Relaxed structures: HfMoN2

In HfMoN2, one Mo atom in 9 was replaced by Cr, Mn or W. All runs used one cell of 36 atoms, in which the atoms and the lattice relaxed.

Cr substituting for Mo in HfMoN2 (P-6m2), 1 in 9, spin-polarized, relaxed in PBEsol:
{"group": "R3m", "cell": {"a": 8.94, "c": 16.461}, "sites": [["Cr", "3a", 0, 0, 0.4074], ["Hf", "9b", 0.2207, 0.1103, 0.2245], ["Hf", "9b", 0.222, 0.4441, 0.5547], ["Hf", "9b", 0.2221, 0.111, 0.5543], ["Mo", "3a", 0, 0, 0.0567], ["Mo", "3a", 0, 0, 0.7227], ["Mo", "18c", 0.0019, 0.3343, 0.7209], ["N", "9b", 0.1033, 0.5516, 0.9752], ["N", "9b", 0.1072, 0.5536, 0.1333], ["N", "9b", 0.1101, 0.2202, 0.6423], ["N", "9b", 0.1103, 0.2206, 0.9763], ["N", "9b", 0.1106, 0.5553, 0.4675], ["N", "9b", 0.1107, 0.5553, 0.8011]]}

Mn substituting for Mo in HfMoN2 (P-6m2), 1 in 9, spin-polarized, relaxed in PBEsol:
{"group": "R3m", "cell": {"a": 8.962, "c": 16.421}, "sites": [["Hf", "9b", 0.2208, 0.1104, 0.2253], ["Hf", "9b", 0.2208, 0.1104, 0.5522], ["Hf", "9b", 0.2221, 0.4442, 0.5558], ["Mn", "3a", 0, 0, 0.3881], ["Mo", "3a", 0, 0, 0.0565], ["Mo", "3a", 0, 0, 0.7217], ["Mo", "18c", 0.0036, 0.3343, 0.7222], ["N", "9b", 0.0984, 0.5492, 0.9752], ["N", "9b", 0.1001, 0.55, 0.1349], ["N", "9b", 0.1101, 0.2203, 0.6421], ["N", "9b", 0.1104, 0.2208, 0.1356], ["N", "9b", 0.1105, 0.221, 0.8018], ["N", "9b", 0.1107, 0.2215, 0.9771]]}

W substituting for Mo in HfMoN2 (P-6m2), 1 in 9, relaxed in PBEsol:
{"group": "R3m", "cell": {"a": 8.917, "c": 16.583}, "sites": [["Hf", "9b", 0.2216, 0.4433, 0.8896], ["Hf", "9b", 0.2218, 0.4436, 0.2221], ["Hf", "9b", 0.2219, 0.4437, 0.5549], ["Mo", "3a", 0, 0, 0.3888], ["Mo", "3a", 0, 0, 0.722], ["Mo", "18c", 0.001, 0.3339, 0.3889], ["N", "9b", 0.1095, 0.219, 0.9777], ["N", "9b", 0.1095, 0.2191, 0.1337], ["N", "9b", 0.1107, 0.2214, 0.4674], ["N", "9b", 0.1108, 0.2217, 0.6434], ["N", "9b", 0.1109, 0.2218, 0.3105], ["N", "9b", 0.1109, 0.2219, 0.8006], ["W", "3a", 0, 0, 0.0558]]}
